Relaxed structures: Nb2N

In Nb2N, one Nb atom in 18 was replaced by Ta, W or Bi. All runs used one cell of 27 atoms, in which the atoms and the lattice relaxed.

Ta substituting for Nb in Nb2N (P-31m), 1 in 18, relaxed in PBEsol:
27
Lattice="5.2643 -0.0007 4.9429 -2.6345 4.5631 4.9448 -2.6316 -4.5593 4.9429" pbc="T T T"
Nb -0.878 -1.521 3.709
Nb 1.756 0 3.709
Ta -0.878 1.521 3.719
N -0.003 0.005 4.94
Nb -1.757 -3.042 6.178
Nb 0.875 -1.515 6.173
Nb -1.758 -0.003 6.178
Nb 3.513 0.001 6.178
Nb 0.882 1.521 6.178
Nb -1.753 3.036 6.164
N 0.002 -3.038 7.412
N -2.64 -1.524 7.424
N 2.63 -1.521 7.412
N -2.633 1.523 7.413
N 2.64 1.525 7.424
N -0.003 3.042 7.413
Nb 1.755 -3.039 8.655
Nb -0.877 -1.519 8.655
Nb -3.514 0.005 8.657
Nb 1.754 0 8.655
Nb -0.879 1.522 8.653
Nb 1.753 3.046 8.657
N 2.63 -4.556 9.888
N -0.002 0.003 9.886
Nb 0.875 -1.515 11.116
Nb -1.756 0.004 11.117
Nb 0.875 1.523 11.117

W substituting for Nb in Nb2N (P-31m), 1 in 18, relaxed in PBEsol:
27
Lattice="5.252 0.0046 4.9337 -2.6326 4.5597 4.9451 -2.63 -4.546 4.9337" pbc="T T T"
Nb -0.876 -1.498 3.695
Nb 1.735 0.009 3.695
W -0.865 1.499 3.701
N -0.019 0.033 4.916
N -2.629 4.553 4.941
Nb -1.763 -3.038 6.173
Nb 0.865 -1.499 6.157
Nb -1.761 0.015 6.162
Nb 3.513 0.008 6.173
Nb 0.867 1.532 6.162
Nb -1.746 3.023 6.157
N -0.006 -3.014 7.403
N -2.643 -1.53 7.418
N 2.613 -1.502 7.403
N -2.635 1.526 7.418
N 2.646 1.524 7.418
N -0.004 3.045 7.418
Nb 1.745 -3.022 8.642
Nb -3.514 -0.003 8.645
Nb 1.759 3.042 8.645
Nb -0.9 -1.514 8.659
Nb 1.761 0.022 8.659
Nb -0.881 1.525 8.651
N -0.006 0.01 9.872
Nb 0.868 -1.503 11.1
Nb -1.753 0.023 11.115
Nb 0.857 1.53 11.115

Bi substituting for Nb in Nb2N (P-31m), 1 in 18, relaxed in PBEsol:
27
Lattice="5.3618 -0.0677 5.0008 -2.6202 4.5382 4.8729 -2.6222 -4.6773 5.0008" pbc="T T T"
Nb -0.859 -1.592 3.767
Nb 1.808 -0.052 3.767
Bi -0.877 1.519 3.808
N 0.154 -0.267 5.108
Nb -1.733 -3.144 6.211
Nb -1.693 -0.065 6.163
Nb 3.589 -0.071 6.211
Nb 0.902 1.434 6.163
Nb -1.743 3.019 6.162
Nb 0.984 -1.705 6.283
N -2.503 -1.484 7.315
N 2.537 1.426 7.315
N -2.589 1.455 7.398
N 0.035 2.97 7.398
N 0.051 -3.217 7.498
N 2.76 -1.653 7.498
Nb -3.471 -0.091 8.618
Nb 1.815 2.961 8.618
Nb 1.849 -3.203 8.741
Nb -0.798 -1.62 8.664
Nb 1.802 -0.119 8.664
Nb -0.82 1.42 8.665
N 0.078 -0.136 9.915
Nb -1.683 -0.185 11.132
Nb 1.001 1.365 11.132
Nb 0.959 -1.661 11.171
N 0.115 -0.199 14.857
